Computed properties of Au2CuAlTe4 (P1)

Au2CuAlTe4 was built from Au2CuAlTe4 (I-42m) by rearranging the Cu and Au atoms into a pattern of space group P1.

How was it computed?
Structure relaxed by r2SCAN in the program VASP. Relaxed separately: PBEsol (Quantum ESPRESSO) and the machine-learned potential PET-OMat-S.

Computing times, on virtual CPUs of a shared Intel Xeon server
Method | k-points | One run
r2SCAN (VASP) | 5×5×4 | not given
r2SCAN (GPAW) | 5×5×4 | 12 min on 8 CPUs
PBEsol (Quantum ESPRESSO) | 5×5×4 | not given
MS-B86bl (VASP) | 5×5×4 | not given
PET-OMat-S | n/a | under 1 s on 1 CPU
One run is the wall time to compute the 16-atom cell from scratch, at fixed geometry with those k-points, plus any analysis of its bands, orbitals and charges, which differs between methods.

The density of states is a broadened average over interpolated bands, and can be 20% or more from the value at the Fermi level itself.

Where are the atoms?
The crystal is triclinic (P1). Its primitive cell in fractional coordinates:
a, b, c = 7.545, 7.561, 8.583 Å; α, β, γ = 90.09°, 90.03°, 110.87°
Al 0.4994 0.4967 0.996
Al 0.0003 0.0038 0.5043
Cu 0.0037 0.0036 0.9948
Cu 0.5019 0.003 0.7536
Au 0.4943 0.4949 0.5059
Au 0.9965 0.4964 0.2456
Au 0.5034 0.006 0.2453
Au 0.9975 0.495 0.7537
Te 0.3791 0.6224 0.2468
Te 0.8654 0.1129 0.7564
Te 0.3676 0.1237 0.9885
Te 0.8762 0.629 0.5003
Te 0.3805 0.6412 0.756
Te 0.8863 0.1155 0.2425
Te 0.8743 0.6418 0.9995
Te 0.3738 0.114 0.5108

What does the calculation predict?
Method | Formation energy (eV/atom) | Volume per atom (Å³) | Bulk modulus (GPa) | Density of states within 0.4 eV of E_F (states/eV per atom)
r2SCAN | −0.200 | 28.59 | n/a | 0.51
PBEsol | −0.078 | 28.23 | n/a | 0.51
PET-OMat-S | −0.183 | 29.32 | 52 | n/a

It has no band gap in r2SCAN, and the states at the Fermi level are mainly Te p and Au d.

What is known of its stability?
At 0 K, PET-OMat-S finds no imaginary vibration at the zone centre. In r2SCAN another ordering, of space group Fmm2, lies 4 meV/atom lower.